Computed properties of NbZrTi2N4 (P4/mmm)

NbZrTi2N4 was modelled from HfZrTi2N4 (P4/mmm; itself made from HfTiN2 by substitution) by replacing Hf by Nb.

Method
We optimised the atoms and lattice with plane-wave r2SCAN in our DFT code, keeping the symmetry. For comparison we relaxed it with PBEsol (our DFT code) and the machine-learned potential PET-OMat-S.

Computing times, on virtual CPUs of a shared Intel Xeon (Granite Rapids) server
Method | k-points | One run
r2SCAN (our DFT code) | 12×12×4 | 66 s on 1 CPU
r2SCAN (VASP) | 12×12×4 | not given
PBEsol (our DFT code) | 12×12×4 | 36 s on 1 CPU
TPSS (VASP) | 12×12×4 | not given
PET-OMat-S | n/a | under 1 s on 1 CPU
One run is the wall time to compute the 8-atom cell from scratch, at fixed geometry with those k-points, plus any analysis of its bands, orbitals and charges, which differs between methods.

The density of states is a broadened average over interpolated bands, and can be 20% or more from the value at the Fermi level itself.

Structure
The crystal is tetragonal (P4/mmm). Its primitive cell in fractional coordinates:
a, b, c = 3.102, 3.102, 8.774 Å; α, β, γ = 90°, 90°, 90°
N 0 0 0.2474
N 0.5 0.5 0
N 0 0 0.7526
N 0.5 0.5 0.5
Ti 0.5 0.5 0.2408
Ti 0.5 0.5 0.7592
Zr 0 0 0.5
Nb 0 0 0

Stability
At 0 K, PET-OMat-S finds it unstable, with imaginary vibration in a supercell of 32 atoms (down to 122i cm⁻¹).

Properties
Property | Method and value
Formation energy (eV/atom) | r2SCAN gives −1.695, PBEsol gives −1.692, PET-OMat-S gives −1.536
Volume per atom (Å³) | r2SCAN gives 10.55, PBEsol gives 10.33, PET-OMat-S gives 10.73
Bulk modulus (GPa) | PBEsol gives 292, PET-OMat-S gives 262
Density of states at E_F (states/eV per atom) | r2SCAN gives 0.39, PBEsol gives 0.40
Shear modulus (GPa) | PBEsol gives 176, PET-OMat-S gives 140
Debye temperature from elasticity (K) | PBEsol gives 774, PET-OMat-S gives 698
Highest phonon at Γ (cm⁻¹) | PBEsol gives 632, PET-OMat-S gives 590

It has no band gap in r2SCAN, and the states at the Fermi level are mainly Ti d and Nb d.